Relaxed structures: WMoS3Se

Sheets with different numbers of (100) layers were taken from layered WMoS3Se, stacked as in the bulk. Indices refer to the conventional cell of the ordered crystal (Cm). Each sheet stands free in vacuum, and its atoms and in-plane lattice relaxed.

A sheet of WMoS3Se (Cm), 3 layers, relaxed in PBE+D3(BJ) (VASP):
18
Lattice="5.5148 0 0 0 3.1885 0 0 0 28.5313" pbc="T T F"
Se 0.921 1.594 6.452
S 3.676 0 6.624
W 5.493 0 8.184
Mo 2.776 1.594 8.178
S 0.922 1.594 9.717
S 3.67 0 9.751
Se 0.003 0 12.621
S 2.758 1.594 12.784
Mo 1.859 0 14.338
W 4.574 1.594 14.345
S 0.005 0 15.878
S 2.751 1.594 15.912
Se 4.6 1.594 18.78
S 1.839 0 18.945
W 3.656 0 20.505
Mo 0.939 1.594 20.501
S 4.597 1.594 22.043
S 1.836 0 22.073
